Crystal record: HgZnSeTe (Amm2)

The starting structure is that of HgTe (Cmcm), with 1/2 of the Hg replaced by Zn and 1/2 of the Te replaced by Se in one ordered arrangement.

The geometry is from PBEsol (VASP, 450 eV cutoff) under symmetry constraints. Values from the machine-learned potential PET-OMat-S follow a separate relaxation.

Computing times, on virtual CPUs of a shared server
Method | k-points | One run
PBEsol (VASP) | 8×9×9 | 92 s on 1 CPU
PET-OMat-S | n/a | under 1 s on 1 CPU
One run is the wall time to compute the 4-atom cell from scratch, at fixed geometry with those k-points, plus any analysis of its bands, orbitals and charges, which differs between methods.

A machine-learned potential finds that this structure, once disturbed, distorts and gains at least 217 meV per atom. The density of states is a broadened average over interpolated bands, and can be 20% or more from the value at the Fermi level itself. The Fermi velocity is from interpolated bands, which at times puts it 10 to 20% too low.

The crystal is orthorhombic (Amm2). Its primitive cell in extended XYZ format, in Å:
4
Lattice="5.3466 0 0 0 2.8259 3.2896 0 -2.8259 3.2896" pbc="T T T"
Zn 0 0 2.092
Se 0 0 4.539
Te 2.673 0 1.406
Hg 2.673 0 5.121

At 0 K, PET-OMat-S finds it unstable, with imaginary vibration at the zone centre (down to 89i cm⁻¹).

Formation energy (eV/atom): PBEsol gives −0.141, PET-OMat-S gives −0.145
Volume per atom (Å³): PBEsol gives 24.85, PET-OMat-S gives 27.14
Density of states at E_F (states/eV per atom): PBEsol gives 0.22
Mean Fermi velocity (10⁵ m/s): PBEsol gives 8.0

It has no band gap in PBEsol.